Relaxed structures: Ti2ZrRuN4

Hydrostatic pressure was applied to Ti2ZrRuN4. The atoms and the lattice relaxed at each pressure.

Ti2ZrRuN4 (P-6m2), unstable to distortion according to a learned potential, relaxed in r2SCAN+SOC (our DFT code):
{"group": "P-6m2", "cell": {"a": 2.984, "c": 10.887}, "sites": [["N", "2h", "1/3", "2/3", 0.1367], ["N", "2i", "2/3", "1/3", 0.3617], ["Ru", "1b", 0, 0, 0.5], ["Ti", "2g", 0, 0, 0.2579], ["Zr", "1a", 0, 0, 0]]}

Ti2ZrRuN4 (P-6m2), unstable to distortion according to a learned potential, relaxed in OFR2 (VASP):
{"group": "P-6m2", "cell": {"a": 2.969, "c": 10.893}, "sites": [["N", "2h", "1/3", "2/3", 0.137], ["N", "2i", "2/3", "1/3", 0.3632], ["Ru", "1b", 0, 0, 0.5], ["Ti", "2g", 0, 0, 0.2575], ["Zr", "1a", 0, 0, 0]]}

Ti2ZrRuN4 (P-6m2), unstable to distortion according to a learned potential, relaxed in HSE12 (our DFT code):
{"group": "P-6m2", "cell": {"a": 2.995, "c": 10.628}, "sites": [["N", "2h", "1/3", "2/3", 0.1418], ["N", "2i", "2/3", "1/3", 0.3682], ["Ru", "1b", 0, 0, 0.5], ["Ti", "2g", 0, 0, 0.2597], ["Zr", "1a", 0, 0, 0]]}

Ti2ZrRuN4 (P-6m2), at 3 GPa, relaxed in r2SCAN (our DFT code):
{"group": "P-6m2", "cell": {"a": 2.97, "c": 10.859}, "sites": [["N", "2h", "1/3", "2/3", 0.1369], ["N", "2i", "2/3", "1/3", 0.3623], ["Ru", "1b", 0, 0, 0.5], ["Ti", "2g", 0, 0, 0.2577], ["Zr", "1a", 0, 0, 0]]}

Ti2ZrRuN4 (P-6m2), at 3 GPa, relaxed in PBEsol (our DFT code):
{"group": "P-6m2", "cell": {"a": 2.936, "c": 10.834}, "sites": [["N", "2h", "1/3", "2/3", 0.1368], ["N", "2i", "2/3", "1/3", 0.3657], ["Ru", "1b", 0, 0, 0.5], ["Ti", "2g", 0, 0, 0.2572], ["Zr", "1a", 0, 0, 0]]}

Ti2ZrRuN4 (P-6m2), at 3 GPa, relaxed in r2SCAN+SOC (our DFT code):
{"group": "P-6m2", "cell": {"a": 2.97, "c": 10.856}, "sites": [["N", "2h", "1/3", "2/3", 0.137], ["N", "2i", "2/3", "1/3", 0.3624], ["Ru", "1b", 0, 0, 0.5], ["Ti", "2g", 0, 0, 0.2577], ["Zr", "1a", 0, 0, 0]]}

Ti2ZrRuN4 (P-6m2), at 3 GPa, relaxed in OFR2 (VASP):
{"group": "P-6m2", "cell": {"a": 2.956, "c": 10.863}, "sites": [["N", "2h", "1/3", "2/3", 0.1373], ["N", "2i", "2/3", "1/3", 0.3637], ["Ru", "1b", 0, 0, 0.5], ["Ti", "2g", 0, 0, 0.2574], ["Zr", "1a", 0, 0, 0]]}

Ti2ZrRuN4 (P-6m2), at 3 GPa, relaxed in HSE12 (our DFT code):
{"group": "P-6m2", "cell": {"a": 2.983, "c": 10.601}, "sites": [["N", "2h", "1/3", "2/3", 0.1418], ["N", "2i", "2/3", "1/3", 0.3686], ["Ru", "1b", 0, 0, 0.5], ["Ti", "2g", 0, 0, 0.2596], ["Zr", "1a", 0, 0, 0]]}

Ti2ZrRuN4 (P-6m2), at 3 GPa, relaxed in HSE06 (our DFT code):
{"group": "P-6m2", "cell": {"a": 2.979, "c": 10.639}, "sites": [["N", "2h", "1/3", "2/3", 0.1405], ["N", "2i", "2/3", "1/3", 0.3683], ["Ru", "1b", 0, 0, 0.5], ["Ti", "2g", 0, 0, 0.2599], ["Zr", "1a", 0, 0, 0]]}

Ti2ZrRuN4 (P-6m2), at 6 GPa, relaxed in r2SCAN (our DFT code):
{"group": "P-6m2", "cell": {"a": 2.957, "c": 10.831}, "sites": [["N", "2h", "1/3", "2/3", 0.1372], ["N", "2i", "2/3", "1/3", 0.3629], ["Ru", "1b", 0, 0, 0.5], ["Ti", "2g", 0, 0, 0.2576], ["Zr", "1a", 0, 0, 0]]}

Ti2ZrRuN4 (P-6m2), at 6 GPa, relaxed in PBEsol (our DFT code):
{"group": "P-6m2", "cell": {"a": 2.924, "c": 10.807}, "sites": [["N", "2h", "1/3", "2/3", 0.137], ["N", "2i", "2/3", "1/3", 0.3662], ["Ru", "1b", 0, 0, 0.5], ["Ti", "2g", 0, 0, 0.2571], ["Zr", "1a", 0, 0, 0]]}

Ti2ZrRuN4 (P-6m2), at 6 GPa, relaxed in r2SCAN+SOC (our DFT code):
{"group": "P-6m2", "cell": {"a": 2.958, "c": 10.828}, "sites": [["N", "2h", "1/3", "2/3", 0.1373], ["N", "2i", "2/3", "1/3", 0.363], ["Ru", "1b", 0, 0, 0.5], ["Ti", "2g", 0, 0, 0.2576], ["Zr", "1a", 0, 0, 0]]}

Ti2ZrRuN4 (P-6m2), at 6 GPa, relaxed in OFR2 (VASP):
{"group": "P-6m2", "cell": {"a": 2.943, "c": 10.837}, "sites": [["N", "2h", "1/3", "2/3", 0.1375], ["N", "2i", "2/3", "1/3", 0.3642], ["Ru", "1b", 0, 0, 0.5], ["Ti", "2g", 0, 0, 0.2573], ["Zr", "1a", 0, 0, 0]]}

Ti2ZrRuN4 (P-6m2), at 6 GPa, relaxed in HSE12 (our DFT code):
{"group": "P-6m2", "cell": {"a": 2.971, "c": 10.575}, "sites": [["N", "2h", "1/3", "2/3", 0.1418], ["N", "2i", "2/3", "1/3", 0.3689], ["Ru", "1b", 0, 0, 0.5], ["Ti", "2g", 0, 0, 0.2595], ["Zr", "1a", 0, 0, 0]]}

Ti2ZrRuN4 (P-6m2), at 6 GPa, relaxed in HSE06 (our DFT code):
{"group": "P-6m2", "cell": {"a": 2.966, "c": 10.616}, "sites": [["N", "2h", "1/3", "2/3", 0.1405], ["N", "2i", "2/3", "1/3", 0.3685], ["Ru", "1b", 0, 0, 0.5], ["Ti", "2g", 0, 0, 0.2597], ["Zr", "1a", 0, 0, 0]]}

Ti2ZrRuN4 (P-6m2), at 9 GPa, relaxed in r2SCAN (our DFT code):
{"group": "P-6m2", "cell": {"a": 2.945, "c": 10.804}, "sites": [["N", "2h", "1/3", "2/3", 0.1374], ["N", "2i", "2/3", "1/3", 0.3635], ["Ru", "1b", 0, 0, 0.5], ["Ti", "2g", 0, 0, 0.2575], ["Zr", "1a", 0, 0, 0]]}

Ti2ZrRuN4 (P-6m2), at 9 GPa, relaxed in PBEsol (our DFT code):
{"group": "P-6m2", "cell": {"a": 2.913, "c": 10.781}, "sites": [["N", "2h", "1/3", "2/3", 0.1371], ["N", "2i", "2/3", "1/3", 0.3665], ["Ru", "1b", 0, 0, 0.5], ["Ti", "2g", 0, 0, 0.257], ["Zr", "1a", 0, 0, 0]]}

Ti2ZrRuN4 (P-6m2), at 9 GPa, relaxed in r2SCAN+SOC (our DFT code):
{"group": "P-6m2", "cell": {"a": 2.945, "c": 10.802}, "sites": [["N", "2h", "1/3", "2/3", 0.1375], ["N", "2i", "2/3", "1/3", 0.3635], ["Ru", "1b", 0, 0, 0.5], ["Ti", "2g", 0, 0, 0.2575], ["Zr", "1a", 0, 0, 0]]}

Ti2ZrRuN4 (P-6m2), at 9 GPa, relaxed in OFR2 (VASP):
{"group": "P-6m2", "cell": {"a": 2.931, "c": 10.811}, "sites": [["N", "2h", "1/3", "2/3", 0.1376], ["N", "2i", "2/3", "1/3", 0.3647], ["Ru", "1b", 0, 0, 0.5], ["Ti", "2g", 0, 0, 0.2571], ["Zr", "1a", 0, 0, 0]]}

Ti2ZrRuN4 (P-6m2), at 9 GPa, relaxed in HSE12 (our DFT code):
{"group": "P-6m2", "cell": {"a": 2.96, "c": 10.551}, "sites": [["N", "2h", "1/3", "2/3", 0.1417], ["N", "2i", "2/3", "1/3", 0.3692], ["Ru", "1b", 0, 0, 0.5], ["Ti", "2g", 0, 0, 0.2594], ["Zr", "1a", 0, 0, 0]]}
